Relaxed structures: RbFeGaF6

One point defect at a time was put into RbFeGaF6: F vacancy; Rb interstitial; O interstitial. The perfect cell has 27 atoms. Its lattice was held, and the atoms relaxed.

RbFeGaF6 (P312), spin-polarized, relaxed in r2SCAN:
{"group": "P312", "cell": {"a": 5.368, "c": 5.992}, "sites": [["F", "6l", 0.392, 0.0242, 0.6772], ["Fe", "1d", "1/3", "2/3", 0.5], ["Ga", "1f", "2/3", "1/3", 0.5], ["Rb", "1a", 0, 0, 0]]}

A neutral F vacancy in RbFeGaF6 (P312), 27-atom cell, spin-polarized, relaxed in r2SCAN:
26
Lattice="-2.6838 -4.6484 5.9917 5.3675 0 5.9917 -2.6838 4.6484 5.9917" pbc="T T T"
F -0.899 -1.775 4.105
F -1.126 1.801 4.092
Rb -0.005 -0.079 6.087
F -1.86 2.848 7.838
F -1.68 -2.752 7.885
F -2.031 0.151 7.947
F 3.316 0.025 8.019
F 1.114 1.578 7.962
F 0.964 -2.059 8.073
Fe 0.058 3.307 8.698
Fe -2.663 -1.519 9.004
Ga -2.641 1.625 9.002
Ga 2.678 1.57 9.005
Fe 2.646 -1.566 9.119
Ga -0.064 -3.351 9.186
F 1.717 2.95 9.921
F -1.019 1.983 9.962
F -1.027 -1.921 10.144
F -3.177 0.141 10.08
F 2.117 0.177 10.156
F 1.688 -2.646 10.395
Rb 0.016 0.044 11.918
Rb -5.213 0.058 11.989
F -2.331 -0.557 13.034
F 0.945 -1.824 13.923
F 1.061 1.692 14.046

A neutral F vacancy in RbFeGaF6 (P312), 27-atom cell, spin-polarized, relaxed in PBEsol:
26
Lattice="-2.6867 -4.6536 5.9655 5.3735 0 5.9655 -2.6867 4.6536 5.9655" pbc="T T T"
F -0.908 -1.772 4.088
F -1.133 1.813 4.087
Rb -0.011 -0.093 6.068
F -1.692 -2.752 7.839
F -1.841 2.854 7.792
F -2.042 0.139 7.903
F 1.111 1.582 7.911
F 0.975 -2.051 8.023
F 3.313 0.016 7.971
Fe 0.062 3.308 8.682
Fe -2.671 -1.525 8.969
Ga -2.642 1.631 8.956
Ga 2.676 1.566 8.962
Ga -0.07 -3.37 9.136
Fe 2.648 -1.578 9.069
F -1.019 2 9.934
F 1.706 2.954 9.889
F -3.18 0.143 10.045
F -1.057 -1.924 10.113
F 2.117 0.161 10.115
F 1.71 -2.668 10.339
Rb 0.021 0.028 11.859
Rb -5.223 0.06 11.94
F -2.293 -0.512 13.033
F 0.953 -1.825 13.857
F 1.066 1.713 13.956

A neutral Rb interstitial in RbFeGaF6 (P312), 27-atom cell, spin-polarized, relaxed in r2SCAN:
{"group": "R32", "cell": {"a": 9.297, "c": 17.975}, "sites": [["F", "18f", 0.0605, 0.2097, 0.936], ["F", "18f", 0.0837, 0.235, 0.267], ["F", "18f", 0.0953, 0.2197, 0.6171], ["Fe", "3a", 0, 0, 0], ["Fe", "6c", 0, 0, 0.3159], ["Ga", "9d", 0, 0.3322, 0], ["Rb", "3b", 0, 0, 0.5], ["Rb", "9e", 0, 0.6272, 0.5]]}

A neutral Rb interstitial in RbFeGaF6 (P312), 27-atom cell, spin-polarized, relaxed in PBEsol:
{"group": "R32", "cell": {"a": 9.307, "c": 17.897}, "sites": [["F", "18f", 0.0614, 0.2091, 0.9359], ["F", "18f", 0.0824, 0.2312, 0.2671], ["F", "18f", 0.094, 0.2189, 0.6156], ["Fe", "3a", 0, 0, 0], ["Fe", "6c", 0, 0, 0.3179], ["Ga", "9d", 0, 0.3324, 0], ["Rb", "3b", 0, 0, 0.5], ["Rb", "9e", 0, 0.6262, 0.5]]}

A neutral O interstitial in RbFeGaF6 (P312), 27-atom cell, spin-polarized, relaxed in r2SCAN:
28
Lattice="-2.6838 -4.6484 5.9917 5.3675 0 5.9917 -2.6838 4.6484 5.9917" pbc="T T T"
F -1.233 1.873 4.147
F -1.151 -1.928 4.234
F 1.953 0.383 4.325
Rb -0.121 -0.06 5.963
F 0.389 3.042 6.368
F -2.211 0.07 7.913
F -1.684 -2.882 8.04
F 0.93 -1.787 8.083
F 3.37 -0.011 8.105
F 1.032 1.22 8.077
O -1.699 2.84 8.178
Fe 0.067 3.01 8.184
Fe -2.79 -1.499 9.009
Ga 2.633 1.486 9.049
Fe 2.629 -1.577 9.115
Ga -2.686 1.589 9.093
Ga -0.108 -3.01 9.184
F 1.553 2.898 9.703
F -3.667 0.038 9.862
F -1.023 -1.545 9.961
F 2.157 0.083 10.246
F 1.491 -2.746 10.257
F -1.454 1.4 10.416
Rb 2.643 4.46 12.02
Rb 0.01 0.003 12.083
F 0.911 -2.003 13.868
F 1.048 1.856 13.977
F -2.05 0.268 14.115

A neutral O interstitial in RbFeGaF6 (P312), 27-atom cell, spin-polarized, relaxed in PBEsol:
28
Lattice="-2.6867 -4.6536 5.9655 5.3735 0 5.9655 -2.6867 4.6536 5.9655" pbc="T T T"
F -1.22 1.877 4.122
F -1.155 -1.931 4.231
F 1.943 0.387 4.316
Rb -0.115 -0.053 5.938
F 0.41 3.04 6.351
F -2.228 0.065 7.858
F -1.685 -2.88 7.978
F 0.938 -1.793 8.039
F 3.359 -0.021 8.052
F 1.017 1.209 8.053
O -1.698 2.836 8.122
Fe 0.062 3.01 8.159
Fe -2.797 -1.502 8.946
Ga 2.634 1.486 9.006
Ga -0.112 -3.012 9.142
Fe 2.632 -1.58 9.083
Ga -2.687 1.59 9.06
F 1.561 2.903 9.673
F -3.647 0.03 9.839
F -1.044 -1.54 9.912
F 1.488 -2.736 10.229
F 2.173 0.077 10.218
F -1.44 1.431 10.383
Rb -0.01 0.006 12.025
Rb 2.649 4.469 11.971
F 0.919 -2.007 13.788
F 1.041 1.859 13.92
F -2.049 0.263 14.052
